Relaxed structures: AgCuAl2

In AgCuAl2, one Ag atom in 8 was replaced by Li or Au. All runs used one cell of 32 atoms, in which the atoms and the lattice relaxed.

AgCuAl2 (P4mm), relaxed in PBEsol (VASP):
{"group": "P4mm", "cell": {"a": 2.814, "c": 7.524}, "sites": [["Ag", "1a", 0, 0, 0.1122], ["Al", "1a", 0, 0, 0.6517], ["Al", "1b", 0.5, 0.5, 0.3738], ["Cu", "1b", 0.5, 0.5, 0.8623]]}

Li substituting for Ag in AgCuAl2 (P4mm), 1 in 8, relaxed in PBEsol (VASP):
{"group": "I4mm", "cell": {"a": 7.916, "c": 15.114}, "sites": [["Ag", "2a", 0, 0, 0.9423], ["Ag", "4b", 0, 0.5, 0.4427], ["Ag", "8c", 0.2453, 0.2453, 0.4429], ["Al", "2a", 0, 0, 0.1748], ["Al", "2a", 0, 0, 0.6689], ["Al", "4b", 0, 0.5, 0.1775], ["Al", "8c", 0.2494, 0.2494, 0.6738], ["Al", "8d", 0, 0.2478, 0.314], ["Al", "8d", 0, 0.2479, 0.8117], ["Cu", "8d", 0, 0.2495, 0.0682], ["Cu", "8d", 0, 0.2562, 0.5687], ["Li", "2a", 0, 0, 0.4565]]}

Au substituting for Ag in AgCuAl2 (P4mm), 1 in 8, relaxed in PBEsol (VASP):
{"group": "I4mm", "cell": {"a": 7.965, "c": 15.027}, "sites": [["Ag", "2a", 0, 0, 0.9441], ["Ag", "4b", 0, 0.5, 0.4448], ["Ag", "8c", 0.2484, 0.2484, 0.9448], ["Al", "2a", 0, 0, 0.1738], ["Al", "2a", 0, 0, 0.6779], ["Al", "4b", 0, 0.5, 0.172], ["Al", "8c", 0.2497, 0.2497, 0.1746], ["Al", "8d", 0, 0.2503, 0.3131], ["Al", "8d", 0, 0.2519, 0.8137], ["Au", "2a", 0, 0, 0.4355], ["Cu", "8d", 0, 0.244, 0.5683], ["Cu", "8d", 0, 0.2497, 0.0692]]}
